Ba4Hf3ZrO10S2 (P4mm)

This crystal was built from Ba2Hf2O5S (I4/mmm; itself made from BaHfO3 by substitution) by replacing 25% of the Hf by Zr in an ordered pattern.

Method
Structure relaxed by PBE in the program VASP. Relaxed separately: the machine-learned potential MACE-MPA-0.

Computing times, on virtual CPUs of a shared server
Method | k-points | One run
PBE (VASP) | 4×4×2 | 3.3 min on 2 CPUs
MACE-MPA-0 | n/a | under 1 s on 1 CPU
One run is the wall time to compute the 20-atom cell from scratch, at fixed geometry with those k-points, plus any analysis of its bands, orbitals and charges, which differs between methods.

The formation energy's elemental references include the S8 molecule.

Structure
The crystal is tetragonal, P4mm (No. 99), with a = 5.959 Å, c = 9.348 Å. Its sites are O 4d (0.251, 0.251, 0.758), 4d (0.250, 0.250, 0.260), 1a (0, 0, 0.000), 1b (1/2, 1/2, 0.504); S 1a (0, 0, 0.505), 1b (1/2, 1/2, 0.005); Ba 2c (0, 1/2, 0.978), 2c (0, 1/2, 0.481); Zr 1a (0, 0, 0.228); Hf 1b (1/2, 1/2, 0.729), 1a (0, 0, 0.768), 1b (1/2, 1/2, 0.270). Ba has 6 O at 2.94 to 2.99 and 2 S at 2.99 Å; Hf has 5 O at 2.10 to 2.19 and 1 S at 2.46 to 2.58 Å; Zr has 5 O at 2.13 and 1 S at 2.58 Å.

Properties
Property | PBE | MACE-MPA-0
Band gap (eV) | 2.31 | n/a
Formation energy (eV/atom) | −3.002 | −3.128
Volume per atom (Å³) | 16.60 | 16.79
Bulk modulus (GPa) | n/a | 110
Harmonic-mean electron mass (m_e) | 0.581 | n/a
Harmonic-mean hole mass (m_e) | 0.64 | n/a

In PBE the gap is direct in this ordered cell; the valence edge is mainly S p and O p; the conduction edge is mainly Hf d and Zr d.

Stability
At 0 K, MACE-MPA-0 finds no imaginary vibration in a supercell of 80 atoms.